Relaxed structures: Pt9Sn2Bi

One point defect at a time was put into Pt9Sn2Bi: Pt vacancy (site 1 of 4); Pt vacancy (site 3 of 4); Bi-on-Pt antisite (site 4 of 4). The perfect cell has 24 atoms. Its lattice was held, and the atoms relaxed.

A neutral Pt vacancy (site 1 of 4) in Pt9Sn2Bi (P4/mmm), 24-atom cell, relaxed in r2SCAN:
{"group": "I4/mmm", "cell": {"a": 5.756, "c": 24.286}, "sites": [["Bi", "4c", 0, 0.5, 0], ["Pt", "2b", 0, 0, 0.5], ["Pt", "4e", 0, 0, 0.1651], ["Pt", "4e", 0, 0, 0.3301], ["Pt", "8f", 0.25, 0.25, 0.25], ["Pt", "16m", 0.2478, 0.2478, 0.4141], ["Sn", "8g", 0, 0.5, 0.1682]]}

A neutral Pt vacancy (site 1 of 4) in Pt9Sn2Bi (P4/mmm), 24-atom cell, relaxed in PBEsol:
{"group": "I4/mmm", "cell": {"a": 5.728, "c": 24.147}, "sites": [["Bi", "4c", 0, 0.5, 0], ["Pt", "2b", 0, 0, 0.5], ["Pt", "4e", 0, 0, 0.1653], ["Pt", "4e", 0, 0, 0.3301], ["Pt", "8f", 0.25, 0.25, 0.25], ["Pt", "16m", 0.2477, 0.2477, 0.414], ["Sn", "8g", 0, 0.5, 0.1681]]}

A neutral Pt vacancy (site 3 of 4) in Pt9Sn2Bi (P4/mmm), 24-atom cell, relaxed in r2SCAN:
{"group": "I4mm", "cell": {"a": 5.756, "c": 24.286}, "sites": [["Bi", "4b", 0, 0.5, 0.0018], ["Pt", "2a", 0, 0, 0.0044], ["Pt", "2a", 0, 0, 0.3289], ["Pt", "2a", 0, 0, 0.4939], ["Pt", "2a", 0, 0, 0.6677], ["Pt", "2a", 0, 0, 0.8337], ["Pt", "8c", 0.2484, 0.2484, 0.0903], ["Pt", "8c", 0.2496, 0.2496, 0.9118], ["Pt", "8c", 0.2499, 0.2499, 0.248], ["Sn", "4b", 0, 0.5, 0.1694], ["Sn", "4b", 0, 0.5, 0.3302]]}

A neutral Pt vacancy (site 3 of 4) in Pt9Sn2Bi (P4/mmm), 24-atom cell, relaxed in PBEsol:
{"group": "I4mm", "cell": {"a": 5.728, "c": 24.147}, "sites": [["Bi", "4b", 0, 0.5, 0.0016], ["Pt", "2a", 0, 0, 0.0038], ["Pt", "2a", 0, 0, 0.3292], ["Pt", "2a", 0, 0, 0.4949], ["Pt", "2a", 0, 0, 0.6676], ["Pt", "2a", 0, 0, 0.8338], ["Pt", "8c", 0.2488, 0.2488, 0.0897], ["Pt", "8c", 0.2498, 0.2498, 0.9122], ["Pt", "8c", 0.2499, 0.2499, 0.7482], ["Sn", "4b", 0, 0.5, 0.1691], ["Sn", "4b", 0, 0.5, 0.3303]]}

A neutral Bi-on-Pt antisite (site 4 of 4) in Pt9Sn2Bi (P4/mmm), 24-atom cell, relaxed in r2SCAN:
24
Lattice="-4.0703 4.0703 0 -4.0703 -4.0703 0 0 4.0703 12.1431" pbc="T T T"
Bi -4.07 -2.035 2.026
Pt -6.105 0 2.19
Pt -2.035 0 2.19
Pt -4.07 2.035 2.231
Pt -4.07 -0.11 4.201
Sn -5.967 2.035 4.218
Sn -2.173 2.035 4.218
Pt -4.07 4.18 4.201
Pt -4.07 2.035 6.141
Pt -6.105 4.07 6.127
Pt -2.035 4.07 6.127
Pt -4.07 6.105 6.168
Pt -4.07 0.039 8.053
Sn -6.086 2.035 8.055
Sn -2.055 2.035 8.055
Pt -4.07 4.031 8.053
Pt -4.07 6.105 9.842
Pt -4.07 2.035 9.986
Pt -6.105 4.07 9.954
Pt -2.035 4.07 9.954
Pt -4.07 0.157 11.956
Pt -4.07 3.913 11.956
Bi -5.834 6.105 12.051
Bi -2.306 6.105 12.051

A neutral Bi-on-Pt antisite (site 4 of 4) in Pt9Sn2Bi (P4/mmm), 24-atom cell, relaxed in PBEsol:
24
Lattice="-4.0504 4.0504 0 -4.0504 -4.0504 0 0 4.0504 12.0736" pbc="T T T"
Bi -4.05 -2.025 2.02
Pt -6.076 0 2.155
Pt -2.025 0 2.155
Pt -4.05 2.025 2.21
Pt -4.05 -0.086 4.169
Sn -5.945 2.025 4.191
Sn -2.156 2.025 4.191
Pt -4.05 4.136 4.169
Pt -4.05 2.025 6.12
Pt -6.076 4.05 6.092
Pt -2.025 4.05 6.092
Pt -4.05 6.076 6.108
Pt -4.05 0.024 8.008
Sn -6.06 2.025 8.012
Sn -2.041 2.025 8.012
Pt -4.05 4.026 8.008
Pt -4.05 6.076 9.806
Pt -4.05 2.025 9.93
Pt -6.076 4.05 9.907
Pt -2.025 4.05 9.907
Pt -4.05 0.154 11.897
Pt -4.05 3.896 11.897
Bi -5.818 6.076 11.986
Bi -2.283 6.076 11.986
